Relaxed structures: InGa6As5Sb2

One point defect at a time was put into InGa6As5Sb2: Ga vacancy (site 5 of 6); As vacancy (site 5 of 5). The perfect cell has 28 atoms. Its lattice was held, and the atoms relaxed.

InGa6As5Sb2 (Imm2), relaxed in BEEF-vdW (VASP):
{"group": "Imm2", "cell": {"a": 4.224, "b": 4.238, "c": 41.886}, "sites": [["As", "2a", 0, 0, 0.0282], ["As", "2a", 0, 0, 0.3274], ["As", "2a", 0, 0, 0.4613], ["As", "2a", 0, 0, 0.7606], ["As", "2a", 0, 0, 0.8944], ["Ga", "2b", 0, 0.5, 0.1391], ["Ga", "2b", 0, 0.5, 0.294], ["Ga", "2b", 0, 0.5, 0.4279], ["Ga", "2b", 0, 0.5, 0.5619], ["Ga", "2b", 0, 0.5, 0.861], ["Ga", "2b", 0, 0.5, 0.9948], ["In", "2b", 0, 0.5, 0.7218], ["Sb", "2a", 0, 0, 0.1773], ["Sb", "2a", 0, 0, 0.6004]]}

InGa6As5Sb2 (Imm2), relaxed in r2SCAN+rVV10+SOC (our DFT code):
{"group": "Imm2", "cell": {"a": 4.126, "b": 4.134, "c": 40.863}, "sites": [["As", "2a", 0, 0, 0.0281], ["As", "2a", 0, 0, 0.3275], ["As", "2a", 0, 0, 0.4612], ["As", "2a", 0, 0, 0.7608], ["As", "2a", 0, 0, 0.8944], ["Ga", "2b", 0, 0.5, 0.1391], ["Ga", "2b", 0, 0.5, 0.2941], ["Ga", "2b", 0, 0.5, 0.4278], ["Ga", "2b", 0, 0.5, 0.5617], ["Ga", "2b", 0, 0.5, 0.861], ["Ga", "2b", 0, 0.5, 0.9946], ["In", "2b", 0, 0.5, 0.7219], ["Sb", "2a", 0, 0, 0.1774], ["Sb", "2a", 0, 0, 0.6004]]}

A neutral Ga vacancy (site 5 of 6) in InGa6As5Sb2 (Imm2), 28-atom cell, relaxed in r2SCAN (our DFT code):
27
Lattice="-4.1428 4.1511 0 -4.1428 -4.1511 0 2.0714 2.0756 20.5206" pbc="T T T"
Ga -4.143 0 0.136
Ga 0 0 0.167
As -6.208 -0.001 1.547
As -2.077 0.001 1.547
Ga -2.071 -2.076 2.936
Ga -2.071 2.076 2.939
As -4.141 -2.078 4.33
As -4.144 2.078 4.33
Ga -4.143 0 5.718
Ga 0 0 5.723
As -6.212 -0.005 7.113
As -2.074 0.005 7.113
Ga -2.071 -2.076 8.494
Ga -2.071 2.076 8.521
As -4.126 -2.086 9.894
As -4.16 2.086 9.894
In -4.143 0 11.506
In 0 0 11.548
Sb -2.095 0.308 13.469
Sb -2.048 3.843 13.469
Ga -2.071 -2.076 14.803
Sb -3.912 2.073 16.232
Sb -0.231 2.078 16.232
Ga -4.143 0 17.873
Ga 0 0 17.87
As -2.07 -0.02 19.278
As -2.073 4.171 19.278

A neutral Ga vacancy (site 5 of 6) in InGa6As5Sb2 (Imm2), 28-atom cell, relaxed in PBEsol (our DFT code):
27
Lattice="-4.1352 4.1454 0 -4.1352 -4.1454 0 2.0676 2.0727 20.4482" pbc="T T T"
Ga -4.135 0 0.08
Ga 0 0 0.133
As -6.193 0 1.511
As -2.078 0 1.511
Ga -2.068 -2.073 2.91
Ga -2.068 2.073 2.914
As -4.133 -2.075 4.316
As -4.137 2.075 4.316
Ga -4.135 0 5.715
Ga 0 0 5.718
As -6.203 -0.008 7.12
As -2.068 0.008 7.12
Ga -2.068 -2.073 8.504
Ga -2.068 2.073 8.545
As -4.111 -2.063 9.925
As -4.16 2.063 9.925
In 0 0 11.546
In -4.135 0 11.586
Sb -2.049 0.381 13.547
Sb -2.086 3.764 13.547
Ga -2.068 -2.073 14.753
Sb -3.822 2.081 16.04
Sb -0.313 2.065 16.04
Ga -4.135 0 17.719
Ga 0 0 17.741
As -2.071 -0.032 19.144
As -2.064 4.177 19.144

A neutral Ga vacancy (site 5 of 6) in InGa6As5Sb2 (Imm2), 28-atom cell, relaxed in BEEF-vdW (VASP):
27
Lattice="-4.2237 4.2376 0 -4.2237 -4.2376 0 2.1119 2.1188 20.9429" pbc="T T T"
Ga -4.224 0 0.13
Ga 0 0 0.176
As -6.327 -0.001 1.579
As -2.12 0.001 1.579
Ga -2.112 -2.119 2.998
Ga -2.112 2.119 2.998
As -4.223 -2.122 4.421
As -4.225 2.122 4.421
Ga -4.224 0 5.836
Ga 0 0 5.843
As -6.333 -0.005 7.262
As -2.114 0.005 7.262
Ga -2.112 -2.119 8.671
Ga -2.112 2.119 8.699
As -4.204 -2.131 10.106
As -4.243 2.131 10.106
In -4.224 0 11.743
In 0 0 11.794
Sb -2.142 0.342 13.771
Sb -2.082 3.895 13.771
Ga -2.112 -2.119 15.077
Sb -3.968 2.118 16.552
Sb -0.255 2.12 16.552
Ga -4.224 0 18.229
Ga 0 0 18.229
As -2.111 -0.027 19.67
As -2.113 4.265 19.67

A neutral As vacancy (site 5 of 5) in InGa6As5Sb2 (Imm2), 28-atom cell, relaxed in r2SCAN (our DFT code):
27
Lattice="-4.1428 4.1511 0 -4.1428 -4.1511 0 2.0714 2.0756 20.5206" pbc="T T T"
Ga -4.792 0.003 1.045
As -2.278 0.005 1.604
Ga -5.912 2.001 2.743
Ga -1.765 2.156 2.75
As -3.865 -2.127 4.191
As -3.87 2.136 4.186
Ga -3.922 0.006 5.552
Ga -3.984 4.153 5.638
As -6.029 0.003 6.989
As -1.916 0.005 7.021
Ga -6.084 2.068 8.401
Ga -1.941 2.091 8.404
As -4.031 -2.077 9.803
As -4.036 2.086 9.804
In -4.102 0.004 11.418
In -4.109 4.156 11.43
Sb -2.065 0.017 13.296
Sb -2.058 4.142 13.29
Ga -2.183 -2.073 14.865
Ga -2.186 2.081 14.91
Sb -4.3 2.082 16.513
Sb -0.112 2.079 16.501
Ga -4.345 0 18.131
Ga -0.202 0.01 18.135
As -2.287 0.162 19.57
As -2.285 4.001 19.572
Ga 1.395 2.082 20.351

A neutral As vacancy (site 5 of 5) in InGa6As5Sb2 (Imm2), 28-atom cell, relaxed in PBEsol (our DFT code):
27
Lattice="-4.1352 4.1454 0 -4.1352 -4.1454 0 2.0676 2.0727 20.4482" pbc="T T T"
Ga -4.819 0.002 1.061
As -2.302 0.006 1.584
Ga -5.905 1.989 2.707
Ga -1.765 2.164 2.715
As -3.864 2.133 4.148
As -3.858 -2.124 4.154
Ga -3.919 0.006 5.508
Ga -3.987 4.147 5.602
As -6.021 0.002 6.947
As -1.92 0.005 6.987
Ga -6.076 2.062 8.36
Ga -1.941 2.091 8.365
As -4.024 -2.075 9.767
As -4.03 2.084 9.768
In -4.091 0.004 11.373
In -4.099 4.15 11.387
Sb -2.048 4.129 13.25
Sb -2.057 0.024 13.257
Ga -2.171 -2.071 14.814
Ga -2.179 2.079 14.881
Sb -4.291 2.078 16.477
Sb -0.095 2.076 16.46
Ga -4.322 -0.005 18.097
Ga -0.187 0.013 18.101
As -2.267 0.186 19.53
As -2.264 3.973 19.534
Ga 1.39 2.08 20.27

A neutral As vacancy (site 5 of 5) in InGa6As5Sb2 (Imm2), 28-atom cell, relaxed in BEEF-vdW (VASP):
27
Lattice="-4.2237 4.2376 0 -4.2237 -4.2376 0 2.1119 2.1188 20.9429" pbc="T T T"
Ga -4.902 -0.011 1.023
As -2.306 -0.002 1.608
Ga -6.047 2.065 2.821
Ga -1.82 2.153 2.841
As -3.956 -2.167 4.299
As -3.966 2.169 4.292
Ga -4.018 0.004 5.691
Ga -4.077 4.236 5.769
As -6.164 0.004 7.153
As -1.966 0.005 7.18
Ga -6.209 2.114 8.587
Ga -1.984 2.135 8.591
As -4.115 -2.116 10.017
As -4.12 2.131 10.017
In -4.191 0.008 11.656
In -4.194 4.245 11.666
Sb -2.11 0.033 13.562
Sb -2.104 4.231 13.56
Ga -2.221 -2.106 15.151
Ga -2.223 2.133 15.22
Sb -4.38 2.127 16.836
Sb -0.102 2.124 16.827
Ga -4.406 0 18.484
Ga -0.176 0.012 18.489
As -2.306 0.165 19.943
As -2.302 4.086 19.952
Ga 1.472 2.127 20.765

A neutral As vacancy (site 5 of 5) in InGa6As5Sb2 (Imm2), 28-atom cell, relaxed in r2SCAN+rVV10+SOC (our DFT code):
27
Lattice="-4.1263 4.1345 0 -4.1263 -4.1345 0 2.0631 2.0672 20.4317" pbc="T T T"
Ga -4.788 0.004 1.05
As -2.278 0.006 1.596
Ga -5.896 1.982 2.717
Ga -1.766 2.161 2.722
As -3.856 -2.121 4.162
As -3.86 2.13 4.158
Ga -3.909 0.006 5.514
Ga -3.976 4.137 5.607
As -6.006 0.003 6.949
As -1.914 0.005 6.986
Ga -6.061 2.058 8.357
Ga -1.935 2.084 8.361
As -4.015 -2.069 9.756
As -4.02 2.077 9.758
In -4.087 0.003 11.365
In -4.095 4.14 11.377
Sb -2.056 0.019 13.241
Sb -2.05 4.123 13.234
Ga -2.168 -2.066 14.803
Ga -2.174 2.074 14.855
Sb -0.103 2.071 16.437
Sb -4.279 2.072 16.453
Ga -4.317 -0.004 18.069
Ga -0.191 0.012 18.071
As -2.266 0.168 19.501
As -2.264 3.978 19.503
Ga 1.401 2.073 20.273
